Relaxed structures: Rb

In pure Rb, one Rb atom in 32 was replaced by Na, Ba or La. All runs used one cell of 32 atoms, in which the atoms and the lattice relaxed.

Na substituting for Rb in Rb (Im-3m), 1 in 32, relaxed in PBE (Quantum ESPRESSO):
{"group": "Fm-3m", "cell": {"a": 22.501}, "sites": [["Na", "4a", 0, 0, 0], ["Rb", "4b", 0, 0, 0.5], ["Rb", "8c", 0.25, 0.25, 0.25], ["Rb", "24d", 0, 0.25, 0.25], ["Rb", "24e", 0, 0, 0.2528], ["Rb", "32f", 0.1189, 0.1189, 0.1189], ["Rb", "32f", 0.1262, 0.1262, 0.3738]]}

Ba substituting for Rb in Rb (Im-3m), 1 in 32, relaxed in PBE (Quantum ESPRESSO):
{"group": "Fm-3m", "cell": {"a": 22.581}, "sites": [["Ba", "4a", 0, 0, 0], ["Rb", "4b", 0, 0, 0.5], ["Rb", "8c", 0.25, 0.25, 0.25], ["Rb", "24d", 0, 0.25, 0.25], ["Rb", "24e", 0, 0, 0.2436], ["Rb", "32f", 0.1242, 0.1242, 0.3758], ["Rb", "32f", 0.1246, 0.1246, 0.1246]]}
